Relaxed structures: Hf2ZnN

The outermost plane of Zn on both faces of a (11-20) film of Hf2ZnN was replaced by Mg, Mn or Cd. The film has 24 atoms in its cell. They relaxed, at the in-plane lattice that an earlier step gave it.

A (11-20) film of Hf2ZnN, about 10 Å thick (on the ordered crystal's own axes), relaxed in PBEsol:
24
Lattice="7.0821 -0.0002 0 -1.4425 5.3451 0 0 0 20.991" pbc="T T F"
Hf 2 1.369 6.547
Hf 3.64 3.976 6.547
N 3.541 0 6.639
Zn -0.721 2.673 6.57
Zn 0 0 7.943
Hf 4.534 1.237 8.117
N 2.82 2.672 8.057
Hf 1.105 4.108 8.117
N 3.541 0 9.705
Hf 1.878 1.466 9.672
Hf 3.762 3.879 9.672
Zn -0.721 2.673 9.835
Zn 0 0 11.156
Hf 4.483 1.206 11.319
N 2.82 2.672 11.286
Hf 1.157 4.139 11.319
N 3.541 0 12.934
Hf 1.826 1.436 12.874
Hf 3.813 3.909 12.874
Zn -0.721 2.673 13.048
Zn 0 0 14.421
Hf 4.361 1.303 14.444
N 2.82 2.672 14.352
Hf 1.278 4.041 14.444

A (11-20) film of Hf2ZnN, about 10 Å thick (on the ordered crystal's own axes), with Mg for the outermost Zn, relaxed in PBEsol:
24
Lattice="7.0821 -0.0002 0 -1.4425 5.3451 0 0 0 20.902" pbc="T T F"
Mg -0.721 2.673 5.989
Hf 2.042 1.354 6.492
Hf 3.598 3.991 6.492
N 3.541 0 6.624
Zn 0 0 7.832
N 2.82 2.672 8.018
Hf 4.55 1.252 8.095
Hf 1.089 4.093 8.095
Hf 1.873 1.461 9.621
Hf 3.767 3.884 9.621
N 3.541 0 9.657
Zn -0.721 2.673 9.8
Zn 0 0 11.102
N 2.82 2.672 11.245
Hf 4.488 1.211 11.281
Hf 1.152 4.134 11.281
Hf 1.811 1.421 12.807
Hf 3.829 3.924 12.807
N 3.541 0 12.884
Zn -0.721 2.673 13.07
N 2.82 2.672 14.278
Hf 4.319 1.318 14.41
Hf 1.321 4.027 14.41
Mg 0 0 14.913

A (11-20) film of Hf2ZnN, about 10 Å thick (on the ordered crystal's own axes), with Mn for the outermost Zn, spin-polarized, relaxed in PBEsol:
24
Lattice="7.0821 -0.0002 0 -1.4425 5.3451 0 0 0 20.902" pbc="T T F"
Hf 1.998 1.367 6.483
Hf 3.642 3.978 6.483
N 3.541 0 6.556
Mn -0.721 2.673 7.038
Zn 0 0 7.777
N 2.82 2.672 8.009
Hf 4.509 1.208 8.093
Hf 1.131 4.137 8.093
Hf 1.854 1.465 9.612
Hf 3.785 3.88 9.612
N 3.541 0 9.7
Zn -0.721 2.673 9.707
Zn 0 0 11.195
N 2.82 2.672 11.202
Hf 4.507 1.207 11.29
Hf 1.133 4.138 11.29
Hf 1.852 1.464 12.809
Hf 3.787 3.881 12.809
N 3.541 0 12.893
Zn -0.721 2.673 13.125
Mn 0 0 13.864
N 2.82 2.672 14.346
Hf 4.363 1.305 14.419
Hf 1.277 4.04 14.419

A (11-20) film of Hf2ZnN, about 10 Å thick (on the ordered crystal's own axes), with Cd for the outermost Zn, relaxed in PBEsol:
24
Lattice="7.0821 -0.0002 0 -1.4425 5.3451 0 0 0 20.902" pbc="T T F"
Cd -0.721 2.673 6.205
Hf 2.026 1.359 6.49
Hf 3.614 3.986 6.49
N 3.541 0 6.608
Zn 0 0 7.892
N 2.82 2.672 8.008
Hf 4.542 1.245 8.087
Hf 1.097 4.1 8.087
Hf 1.878 1.466 9.624
Hf 3.762 3.879 9.624
N 3.541 0 9.657
Zn -0.721 2.673 9.808
Zn 0 0 11.094
N 2.82 2.672 11.245
Hf 4.483 1.207 11.278
Hf 1.157 4.138 11.278
Hf 1.819 1.428 12.815
Hf 3.821 3.917 12.815
N 3.541 0 12.894
Zn -0.721 2.673 13.01
N 2.82 2.672 14.294
Hf 4.335 1.313 14.412
Hf 1.305 4.032 14.412
Cd 0 0 14.697
